Computed properties of CaPbGa2O5 (Cm)

This crystal was modelled from Ca2Ga2O5 (Ima2) by replacing 50% of the Ca by Pb in an ordered pattern.

Our DFT code relaxed the cell in PBEsol, with our DFT code's soft PAW datasets, plane waves to 420 eV, Gaussian smearing of 0.02 eV. That geometry also served for the hybrid HSE06 (VASP).

Computing times, on virtual CPUs of a shared AMD EPYC server
Method | k-points | One run
PBEsol (our DFT code) | 4×4×4 | 74 s on 1 CPU
r2SCAN (our DFT code) | 4×4×4 | 55 s on 1 CPU
TM (VASP) | 4×4×4 | not given
HSE06 (VASP) | 2×2×2 | not given
Hartree-Fock (VASP) | 2×2×2 | not given
One run is the wall time to compute the 18-atom cell from scratch, at fixed geometry with those k-points, plus any analysis of its bands, orbitals and charges, which differs between methods.

Spin-orbit coupling is left out of the properties listed below, though the crystal holds Pb.

The crystal is monoclinic (Cm). Its primitive cell in POSCAR format:
CaPbGa2O5
1.0
0 0.002 5.5254
0 5.698 0.002
-7.3372 2.85 2.7637
O Ca Pb Ga
10 2 2 4
Direct
0.5842 0.9133 0.5
0.1094 0.1215 0.5
0.2526 0.7574 0.9784
0.2384 0.249 0.0256
0.731 0.2358 0.0216
0.764 0.7746 0.9744
0.5852 0.1964 0.7225
0.3363 0.7797 0.2815
0.8077 0.4189 0.2775
0.1178 0.5612 0.7185
0.1142 0.1302 0.787
0.4012 0.4172 0.213
0.8825 0.8595 0.2247
0.6072 0.5842 0.7753
0.4909 0.9969 0.0016
0.9925 0.4985 0.9984
0.262 0.8244 0.5
0.7736 0.1811 0.5

Band gap (eV): PBEsol gives 1.28, HSE06 gives 2.57
Formation energy (eV/atom): PBEsol gives −1.951
Volume per atom (Å³): PBEsol gives 12.83
Bulk modulus (GPa): PBEsol gives 129

In PBEsol the gap is nearly direct; the valence edge is mainly O p and Pb s. Hartree-Fock typically makes a semiconductor's gap 5.9 eV too wide. Hartree-Fock in the program VASP disagrees on the band gap, giving 9.24 eV. Hartree-Fock in our DFT code has no result, as its relaxation didn't settle in 14 steps.

At 0 K, PBEsol finds no imaginary vibration at the zone centre. Its PBEsol energy of mixing from Ca2Ga2O5 and Pb2Ga2O5 in the Ima2 structure is +15 meV/atom.